Relaxed structures: Ti4C2AsP

One point defect at a time was put into Ti4C2AsP: Ti vacancy (site 2 of 2); C-on-As antisite; Ti interstitial. The perfect cell has 32 atoms. Its lattice was held, and the atoms relaxed.

Ti4C2AsP (P-6m2), relaxed in r2SCAN+D3(BJ):
{"group": "P-6m2", "cell": {"a": 3.182, "c": 11.61}, "sites": [["As", "1a", 0, 0, 0], ["C", "2i", "2/3", "1/3", 0.255], ["P", "1d", "1/3", "2/3", 0.5], ["Ti", "2g", 0, 0, 0.3555], ["Ti", "2h", "1/3", "2/3", 0.1579]]}

A neutral Ti vacancy (site 2 of 2) in Ti4C2AsP (P-6m2), 32-atom cell, relaxed in r2SCAN:
{"group": "P3m1", "cell": {"a": 6.405, "c": 11.651}, "sites": [["As", "1b", "1/3", "2/3", 0.0051], ["As", "3d", 0.3253, 0.1626, 0.9998], ["C", "1c", "2/3", "1/3", 0.2535], ["C", "1c", "2/3", "1/3", 0.7433], ["C", "3d", 0.1674, 0.3348, 0.7435], ["C", "3d", 0.1753, 0.3507, 0.2609], ["P", "1a", 0, 0, 0.497], ["P", "3d", 0.5033, 0.0066, 0.5005], ["Ti", "1a", 0, 0, 0.8395], ["Ti", "1b", "1/3", "2/3", 0.3603], ["Ti", "1b", "1/3", "2/3", 0.6408], ["Ti", "3d", 0.0049, 0.5024, 0.1613], ["Ti", "3d", 0.3262, 0.1631, 0.3507], ["Ti", "3d", 0.334, 0.167, 0.6431], ["Ti", "3d", 0.5004, 0.0009, 0.8401]]}

A neutral Ti vacancy (site 2 of 2) in Ti4C2AsP (P-6m2), 32-atom cell, relaxed in PBEsol:
{"group": "P3m1", "cell": {"a": 6.277, "c": 11.782}, "sites": [["As", "1b", "1/3", "2/3", 0.0041], ["As", "3d", 0.3233, 0.1616, 0.0009], ["C", "1c", "2/3", "1/3", 0.2545], ["C", "1c", "2/3", "1/3", 0.7424], ["C", "3d", 0.1676, 0.3351, 0.7427], ["C", "3d", 0.1736, 0.3472, 0.2603], ["P", "1a", 0, 0, 0.498], ["P", "3d", 0.503, 0.0061, 0.4999], ["Ti", "1a", 0, 0, 0.8377], ["Ti", "1b", "1/3", "2/3", 0.3597], ["Ti", "1b", "1/3", "2/3", 0.6423], ["Ti", "3d", 0.0045, 0.5023, 0.1634], ["Ti", "3d", 0.3273, 0.1636, 0.351], ["Ti", "3d", 0.3333, 0.1666, 0.6442], ["Ti", "3d", 0.5007, 0.0013, 0.8378]]}

A neutral Ti vacancy (site 2 of 2) in Ti4C2AsP (P-6m2), 32-atom cell, relaxed in r2SCAN+D3(BJ):
{"group": "P3m1", "cell": {"a": 6.364, "c": 11.61}, "sites": [["As", "1b", "1/3", "2/3", 0.0049], ["As", "3d", 0.3237, 0.1618, 0.0004], ["C", "1c", "2/3", "1/3", 0.2533], ["C", "1c", "2/3", "1/3", 0.7435], ["C", "3d", 0.1675, 0.3349, 0.7436], ["C", "3d", 0.1748, 0.3497, 0.2604], ["P", "1a", 0, 0, 0.4971], ["P", "3d", 0.5033, 0.0066, 0.5003], ["Ti", "1a", 0, 0, 0.8396], ["Ti", "1b", "1/3", "2/3", 0.36], ["Ti", "1b", "1/3", "2/3", 0.6409], ["Ti", "3d", 0.0046, 0.5023, 0.1609], ["Ti", "3d", 0.3262, 0.1631, 0.3507], ["Ti", "3d", 0.3339, 0.1669, 0.6432], ["Ti", "3d", 0.5005, 0.001, 0.8405]]}

A neutral C-on-As antisite in Ti4C2AsP (P-6m2), 32-atom cell, relaxed in r2SCAN:
{"group": "P-6m2", "cell": {"a": 6.405, "c": 11.651}, "sites": [["As", "3j", 0.5014, 0.0029, 0], ["C", "1a", 0, 0, 0], ["C", "2h", "1/3", "2/3", 0.2472], ["C", "6n", 0.3325, 0.1662, 0.2504], ["P", "1f", "2/3", "1/3", 0.5], ["P", "3k", 0.1673, 0.3347, 0.5], ["Ti", "2g", 0, 0, 0.3526], ["Ti", "2i", "2/3", "1/3", 0.1559], ["Ti", "6n", 0.0044, 0.5022, 0.3507], ["Ti", "6n", 0.1572, 0.3145, 0.1453]]}

A neutral C-on-As antisite in Ti4C2AsP (P-6m2), 32-atom cell, relaxed in PBEsol:
{"group": "P-6m2", "cell": {"a": 6.277, "c": 11.782}, "sites": [["As", "3j", 0.5015, 0.0031, 0], ["C", "1a", 0, 0, 0], ["C", "2h", "1/3", "2/3", 0.2474], ["C", "6n", 0.3324, 0.1662, 0.2515], ["P", "1f", "2/3", "1/3", 0.5], ["P", "3k", 0.1672, 0.3345, 0.5], ["Ti", "2g", 0, 0, 0.3519], ["Ti", "2i", "2/3", "1/3", 0.1585], ["Ti", "6n", 0.0034, 0.5017, 0.3501], ["Ti", "6n", 0.1591, 0.3181, 0.1494]]}

A neutral C-on-As antisite in Ti4C2AsP (P-6m2), 32-atom cell, relaxed in r2SCAN+D3(BJ):
{"group": "P-6m2", "cell": {"a": 6.364, "c": 11.61}, "sites": [["As", "3j", 0.5014, 0.0029, 0], ["C", "1a", 0, 0, 0], ["C", "2h", "1/3", "2/3", 0.2469], ["C", "6n", 0.3325, 0.1663, 0.2504], ["P", "1f", "2/3", "1/3", 0.5], ["P", "3k", 0.1673, 0.3347, 0.5], ["Ti", "2g", 0, 0, 0.3527], ["Ti", "2i", "2/3", "1/3", 0.1559], ["Ti", "6n", 0.0044, 0.5022, 0.3508], ["Ti", "6n", 0.1573, 0.3146, 0.1454]]}

A neutral Ti interstitial in Ti4C2AsP (P-6m2), 32-atom cell, relaxed in r2SCAN:
{"group": "Amm2", "cell": {"a": 11.651, "b": 6.405, "c": 11.094}, "sites": [["As", "4d", 0, 0.2154, 0.9307], ["As", "4d", 0, 0.2214, 0.2161], ["C", "4c", 0.2626, 0, 0.653], ["C", "4c", 0.265, 0, 0.1566], ["C", "8f", 0.2651, 0.2487, 0.9015], ["P", "2b", 0.5, 0, 0.3201], ["P", "2b", 0.5, 0, 0.8198], ["P", "4e", 0.5, 0.2491, 0.5707], ["Ti", "2a", 0, 0, 0.5709], ["Ti", "4c", 0.1628, 0, 0.8199], ["Ti", "4c", 0.1637, 0, 0.3235], ["Ti", "4c", 0.3603, 0, 0.4855], ["Ti", "4c", 0.3612, 0, 0.9857], ["Ti", "8f", 0.1768, 0.2456, 0.0696], ["Ti", "8f", 0.3599, 0.2496, 0.7386]]}

A neutral Ti interstitial in Ti4C2AsP (P-6m2), 32-atom cell, relaxed in PBEsol:
{"group": "Amm2", "cell": {"a": 11.782, "b": 6.277, "c": 10.873}, "sites": [["As", "4d", 0, 0.2118, 0.9313], ["As", "4d", 0, 0.2171, 0.215], ["C", "4c", 0.2634, 0, 0.653], ["C", "4c", 0.2656, 0, 0.1565], ["C", "8f", 0.2641, 0.2484, 0.9019], ["P", "2b", 0.5, 0, 0.3204], ["P", "2b", 0.5, 0, 0.8201], ["P", "4e", 0.5, 0.249, 0.5707], ["Ti", "2a", 0, 0, 0.5707], ["Ti", "4c", 0.1633, 0, 0.8187], ["Ti", "4c", 0.1643, 0, 0.3233], ["Ti", "4c", 0.3594, 0, 0.4859], ["Ti", "4c", 0.3602, 0, 0.9862], ["Ti", "8f", 0.1764, 0.246, 0.07], ["Ti", "8f", 0.3593, 0.2493, 0.7383]]}

A neutral Ti interstitial in Ti4C2AsP (P-6m2), 32-atom cell, relaxed in r2SCAN+D3(BJ):
{"group": "Amm2", "cell": {"a": 11.61, "b": 6.364, "c": 11.022}, "sites": [["As", "4d", 0, 0.2148, 0.0391], ["As", "4d", 0, 0.2207, 0.7537], ["C", "4c", 0.2625, 0, 0.3167], ["C", "4c", 0.265, 0, 0.813], ["C", "8f", 0.2648, 0.2486, 0.0682], ["P", "2b", 0.5, 0, 0.1499], ["P", "2b", 0.5, 0, 0.6496], ["P", "4e", 0.5, 0.249, 0.399], ["Ti", "2a", 0, 0, 0.3988], ["Ti", "4c", 0.1623, 0, 0.1502], ["Ti", "4c", 0.1632, 0, 0.646], ["Ti", "4c", 0.3602, 0, 0.4841], ["Ti", "4c", 0.3611, 0, 0.984], ["Ti", "8f", 0.1763, 0.2453, 0.9], ["Ti", "8f", 0.3598, 0.2495, 0.2312]]}
